Crystal record: Mg2FeO3 (C2/m)

Mg2FeO3 was built from Mg2MnO3 (P-3m1) by replacing Mn by Fe.

Structure relaxed by r2SCAN in the program VASP. Relaxed separately: PBEsol (VASP) and the machine-learned potential MACE-MPA-0.

Computing times, on virtual CPUs of a shared Intel Xeon server
Method | k-points | One run
r2SCAN (VASP) | 9×6×9 | not given
r2SCAN (GPAW) | 9×6×9 | 47 min on 8 CPUs
PBEsol (VASP) | 9×6×9 | not given
SCAN+rVV10 (VASP) | 9×6×9 | not given
mBJ (VASP) | 9×6×9 | not given
HSE06 (VASP) | 5×3×5 | not given
MACE-MPA-0 | n/a | under 1 s on 1 CPU
PBEsol+DMFT (w2dynamics) | 16×16×6 | not given
One run is the wall time to compute the 12-atom cell from scratch, at fixed geometry with those k-points, plus any analysis of its bands, orbitals and charges, which differs between methods. DMFT's k-points and times are for primitive cells, which can have fewer atoms, and one run covers its bands and all the iterations of its loop.

Bulk Mg2FeO3 was computed with one antiparallel order, which can lower its symmetry. At its relaxed geometry under PBEsol, the parallel order ends about 195 meV per magnetic atom lower, so the moment, gap and stability given are not the ground state's.

data_Mg2FeO3
_symmetry_space_group_name_H-M 'C2/m'
_symmetry_Int_Tables_number 12
_cell_length_a 5.181
_cell_length_b 2.95
_cell_length_c 7.405
_cell_angle_alpha 90
_cell_angle_beta 91.1
_cell_angle_gamma 90
loop_
_atom_site_label
_atom_site_fract_x
_atom_site_fract_y
_atom_site_fract_z
O1 0 0 0.5
O2 0.3224 0 0.1771
Mg1 0.6617 0 0.3363
Fe1 0 0 0

Mg has 6 O at 2.07 to 2.11 Å; Fe has 6 O at 2.10 to 2.19 Å.

Formation energy (eV/atom): r2SCAN gives −2.418, PBEsol gives −2.147
Volume per atom (Å³): r2SCAN gives 9.43, PBEsol gives 9.42, MACE-MPA-0 gives 10.08
Bulk modulus (GPa): MACE-MPA-0 gives 163

It has no band gap in r2SCAN. Dynamical mean-field theory (PBEsol+DMFT in w2dynamics; U = 7.2 eV and J = 0.82 eV on Fe d; a static U of 8 eV on O p) describes the paramagnet at 600 K. Such results depend on U and J, and a gap is typically 0.6 eV off. The paramagnet is an insulator, whose states are 93% Fe d just below the gap and 88% just above. It has a gap of about 3.9 eV and unscreened d moments of up to 3.9 μB.

At 0 K, MACE-MPA-0 finds no imaginary vibration in a supercell of 48 atoms.